Relaxed structures: PtAu5Ag4

In PtAu5Ag4, one Ag atom in 16 (site 1 of 2) was replaced by Ni or Cd. All runs used one cell of 40 atoms, in which the atoms and the lattice relaxed.

PtAu5Ag4 (P4/mmm), relaxed in r2SCAN:
{"group": "P4/mmm", "cell": {"a": 2.88, "c": 20.648}, "sites": [["Ag", "2g", 0, 0, 0.1962], ["Ag", "2g", 0, 0, 0.3987], ["Au", "1d", 0.5, 0.5, 0.5], ["Au", "2h", 0.5, 0.5, 0.0962], ["Au", "2h", 0.5, 0.5, 0.2975], ["Pt", "1a", 0, 0, 0]]}

Ni substituting for Ag (site 1 of 2) in PtAu5Ag4 (P4/mmm), 1 in 16, relaxed in r2SCAN:
{"group": "I4mm", "cell": {"a": 5.739, "c": 41.183}, "sites": [["Ag", "2a", 0, 0, 0.1986], ["Ag", "2a", 0, 0, 0.3001], ["Ag", "2a", 0, 0, 0.4021], ["Ag", "2a", 0, 0, 0.5981], ["Ag", "2a", 0, 0, 0.6972], ["Ag", "2a", 0, 0, 0.8001], ["Ag", "2a", 0, 0, 0.9024], ["Ag", "4b", 0, 0.5, 0.0982], ["Ag", "4b", 0, 0.5, 0.198], ["Ag", "4b", 0, 0.5, 0.3002], ["Ag", "4b", 0, 0.5, 0.4024], ["Au", "8c", 0.2456, 0.2456, 0.05], ["Au", "8c", 0.2459, 0.2459, 0.1469], ["Au", "8c", 0.2489, 0.2489, 0.4528], ["Au", "8c", 0.2495, 0.2495, 0.749], ["Au", "8c", 0.2499, 0.2499, 0.8512], ["Ni", "2a", 0, 0, 0.0984], ["Pt", "2a", 0, 0, 0.0006], ["Pt", "2a", 0, 0, 0.5023], ["Pt", "4b", 0, 0.5, 0.0014]]}

Ni substituting for Ag (site 1 of 2) in PtAu5Ag4 (P4/mmm), 1 in 16, relaxed in PBEsol:
{"group": "I4mm", "cell": {"a": 5.672, "c": 40.875}, "sites": [["Ag", "2a", 0, 0, 0.1988], ["Ag", "2a", 0, 0, 0.3001], ["Ag", "2a", 0, 0, 0.4018], ["Ag", "2a", 0, 0, 0.5984], ["Ag", "2a", 0, 0, 0.6976], ["Ag", "2a", 0, 0, 0.8001], ["Ag", "2a", 0, 0, 0.902], ["Ag", "4b", 0, 0.5, 0.0985], ["Ag", "4b", 0, 0.5, 0.1982], ["Ag", "4b", 0, 0.5, 0.3002], ["Ag", "4b", 0, 0.5, 0.402], ["Au", "8c", 0.2462, 0.2462, 0.0501], ["Au", "8c", 0.2464, 0.2464, 0.1472], ["Au", "8c", 0.2492, 0.2492, 0.4524], ["Au", "8c", 0.2496, 0.2496, 0.7491], ["Au", "8c", 0.2499, 0.2499, 0.851], ["Ni", "2a", 0, 0, 0.0987], ["Pt", "2a", 0, 0, 0.0006], ["Pt", "2a", 0, 0, 0.5019], ["Pt", "4b", 0, 0.5, 0.0012]]}

Cd substituting for Ag (site 1 of 2) in PtAu5Ag4 (P4/mmm), 1 in 16, relaxed in r2SCAN:
{"group": "I4mm", "cell": {"a": 5.81, "c": 40.75}, "sites": [["Ag", "2a", 0, 0, 0.1996], ["Ag", "2a", 0, 0, 0.3008], ["Ag", "2a", 0, 0, 0.4019], ["Ag", "2a", 0, 0, 0.5979], ["Ag", "2a", 0, 0, 0.6998], ["Ag", "2a", 0, 0, 0.8008], ["Ag", "2a", 0, 0, 0.9019], ["Ag", "4b", 0, 0.5, 0.0979], ["Ag", "4b", 0, 0.5, 0.1996], ["Ag", "4b", 0, 0.5, 0.3008], ["Ag", "4b", 0, 0.5, 0.4019], ["Au", "8c", 0.2493, 0.2493, 0.649], ["Au", "8c", 0.2496, 0.2496, 0.5477], ["Au", "8c", 0.2499, 0.2499, 0.9518], ["Au", "8c", 0.2499, 0.2499, 0.2502], ["Au", "8c", 0.25, 0.25, 0.3513], ["Cd", "2a", 0, 0, 0.0978], ["Pt", "2a", 0, 0, 0.4997], ["Pt", "2a", 0, 0, 0.9998], ["Pt", "4b", 0, 0.5, 0.4998]]}

Cd substituting for Ag (site 1 of 2) in PtAu5Ag4 (P4/mmm), 1 in 16, relaxed in PBEsol:
{"group": "I4mm", "cell": {"a": 5.725, "c": 40.644}, "sites": [["Ag", "2a", 0, 0, 0.1998], ["Ag", "2a", 0, 0, 0.3007], ["Ag", "2a", 0, 0, 0.4015], ["Ag", "2a", 0, 0, 0.5983], ["Ag", "2a", 0, 0, 0.7], ["Ag", "2a", 0, 0, 0.8007], ["Ag", "2a", 0, 0, 0.9015], ["Ag", "4b", 0, 0.5, 0.0983], ["Ag", "4b", 0, 0.5, 0.1998], ["Ag", "4b", 0, 0.5, 0.3006], ["Ag", "4b", 0, 0.5, 0.4014], ["Au", "8c", 0.2492, 0.2492, 0.6493], ["Au", "8c", 0.2495, 0.2495, 0.548], ["Au", "8c", 0.2499, 0.2499, 0.9514], ["Au", "8c", 0.2499, 0.2499, 0.2503], ["Au", "8c", 0.25, 0.25, 0.3511], ["Cd", "2a", 0, 0, 0.0983], ["Pt", "2a", 0, 0, 0.4996], ["Pt", "2a", 0, 0, 0.9998], ["Pt", "4b", 0, 0.5, 0.4997]]}
